Crystal record: Pb2Ge2Se2TeS (Pm)

This crystal was modelled from SnGeSeTe (Pm; itself made from GeSe by substitution) by replacing 50% of the Te by S in an ordered pattern, then replacing Sn by Pb.

rVV10: plane-wave DFT (our DFT code), gave the structure
HSE06@PBE: hybrid DFT (GPAW), at the rVV10 geometry

Computing times, on virtual CPUs of a shared Intel Xeon (Granite Rapids) server
Method | k-points | One run
rVV10 (our DFT code) | 8×9×3 | 3.1 min on 2 CPUs
HSE06@PBE (GPAW) | 4×5×2 | not given
One run is the wall time to compute the 8-atom cell from scratch, at fixed geometry with those k-points, plus any analysis of its bands, orbitals and charges, which differs between methods.

The HSE06@PBE k-mesh misses a band edge, which was reached by a step of 0.30 eV along the rVV10 bands. Spin-orbit coupling is left out of the properties listed below, though the crystal holds Pb and Te. The formation energy's elemental references include the S8 molecule. In rVV10, the conduction edge lies off the points of symmetry and was only roughly located, which at times puts the electron mass 10% or more off. In rVV10, the valence edge lies off the points of symmetry and was only roughly located, which at times puts the hole mass 10% or more off. The geometry comes from the rVV10 functional, which tends to make lattice constants too large, by up to about 3%.

Property | Method and value
Band gap (eV) | rVV10 gives 0.43, HSE06@PBE gives 0.81
Formation energy (eV/atom) | rVV10 gives −0.331
Volume per atom (Å³) | rVV10 gives 28.65
Harmonic-mean electron mass (m_e) | rVV10 gives 0.347
Harmonic-mean hole mass (m_e) | rVV10 gives 0.34

In rVV10 the gap is indirect; the valence edge is mainly Te p and Se p.

data_Pb2Ge2Se2TeS
_symmetry_space_group_name_H-M 'Pm'
_symmetry_Int_Tables_number 6
_cell_length_a 4.717
_cell_length_b 4.193
_cell_length_c 11.59
_cell_angle_alpha 90
_cell_angle_beta 90.26
_cell_angle_gamma 90
loop_
_atom_site_label
_atom_site_fract_x
_atom_site_fract_y
_atom_site_fract_z
Ge1 0.1319 0 0.8607
Ge2 0.6726 0.5 0.633
Se1 0.488 0.5 0.8478
Se2 0.4479 0 0.1409
Pb1 0.8703 0.5 0.1004
Pb2 0.4339 0 0.3926
S1 0.9934 0 0.6581
Te1 0.962 0.5 0.3665